Pd5Ag2Se (I4mm)

Pd5Ag2Se was derived from Pd5Ag2Te (I4mm) by replacing Te by Se.

The geometry is from PBEsol (our DFT code, 420 eV cutoff) under symmetry constraints. Values from the hybrid HSE06 (our DFT code), the hybrid HSE03+SOC (our DFT code) and the machine-learned potential PET-OMat-S follow a separate relaxation.

Computing times, on virtual CPUs of a shared AMD EPYC server
Method | k-points | One run
PBEsol (our DFT code) | 8×8×8 | 55 s on 1 CPU
r2SCAN (our DFT code) | 8×8×8 | 70 s on 1 CPU
MS-B86bl (VASP) | 8×8×8 | not given
HSE06 (our DFT code) | 7×7×7 | 69 s on 8 CPUs
HSE03+SOC (our DFT code) | 7×7×7 | 4.2 min on 16 CPUs
PET-OMat-S | n/a | under 1 s on 1 CPU
One run is the wall time to compute the 8-atom cell from scratch, at fixed geometry with those k-points, plus any analysis of its bands, orbitals and charges, which differs between methods.

HSE06 tends to make a metal's bands too wide and its moments too large, so a GGA is often nearer to measurement. HSE03+SOC tends to make a metal's bands too wide and its moments too large, so a GGA is often nearer to measurement. HSE03 is the screened hybrid HSE with about the range that was first printed for it, which is shorter than HSE06's. The density of states is a broadened average over interpolated bands, and can be 20% or more from the value at the Fermi level itself.

Tetragonal, I4mm (No. 107), with a = 6.720 Å, c = 5.555 Å
Pd 2a (0, 0, 0.967), 8c (0.219, 0.219, 0.311)
Ag 4b (0, 1/2, 0.058)
Se 2a (0, 0, 0.541)

At 0 K, PBEsol finds no imaginary vibration at the zone centre.

Property | PBEsol | HSE06 | HSE03+SOC | PET-OMat-S
Formation energy (eV/atom) | −0.073 | −0.192 | n/a | −0.079
Volume per atom (Å³) | 15.68 | 16.36 | 16.37 | 16.58
Bulk modulus (GPa) | 144 | 111 | n/a | 111
Density of states at E_F (states/eV per atom) | 0.48 | 0.27 | 0.31 | n/a
Shear modulus (GPa) | 28 | 25 | n/a | 24
Highest phonon at Γ (cm⁻¹) | 243 | 241 | n/a | 227

It has no band gap in PBEsol, and the states at the Fermi level are mainly Pd d. It has none in HSE06 or HSE03+SOC either.